Crystal record: Nb2Ti2C3 (R3m)

Nb2Ti2C3 was derived from Nb2V2C3 (R3m; itself made from Nb4C3 by substitution) by replacing V by Ti.

The geometry is from r2SCAN (500 eV cutoff) under symmetry constraints. Single-point runs followed with the hybrid HSE06. Values from PBEsol and the machine-learned potential PET-OMAD-S follow a separate relaxation.

Computing times, on virtual CPUs of a shared Intel Xeon server
Method | k-points | One run
r2SCAN | 15×15×15 | 2.5 min on 2 CPUs
PBEsol | 15×15×15 | 3 min on 1 CPU
r2SCAN+rVV10+SOC | 15×15×15 | 2.5 min on 8 CPUs
HSE06 | 12×12×12 | 91 s on 16 CPUs
PET-OMAD-S | n/a | under 1 s on 1 CPU
One run is the wall time to compute the 7-atom cell from scratch, at fixed geometry with those k-points, plus any analysis of its bands, orbitals and charges, which differs between methods.

The formation energy's elemental references include diamond-cubic C. HSE06 tends to make a metal's bands too wide and its moments too large, so a GGA is often nearer to measurement. The density of states is a broadened average over interpolated bands, and can be 20% or more from the value at the Fermi level itself.

The crystal is trigonal, R3m (No. 160, hexagonal axes), with a = 3.134 Å, c = 29.694 Å. Its sites are C 3a (0, 0, 0.4954), 3a (0, 0, 0.0032), 3a (0, 0, 0.9175); Ti 3a (0, 0, 0.6241), 3a (0, 0, 0.7927); Nb 3a (0, 0, 0.3740), 3a (0, 0, 0.2080).

At 0 K, PBEsol finds an imaginary vibration in a supercell of 875 atoms, which may only come from too few k-points.

Property | r2SCAN | HSE06 | PBEsol | PET-OMAD-S
Formation energy (eV/atom) | −0.779 | n/a | −0.708 | −0.720
Volume per atom (Å³) | 12.02 | n/a | 11.74 | 11.77
Bulk modulus (GPa) | n/a | n/a | n/a | 214
Density of states at E_F (states/eV per atom) | 0.44 | 0.28 | 0.48 | n/a
Highest phonon at Γ (cm⁻¹) | n/a | n/a | 661 | 706

It has no band gap in r2SCAN, and the states at the Fermi level are mainly Ti d and Nb d. It has none in HSE06 either.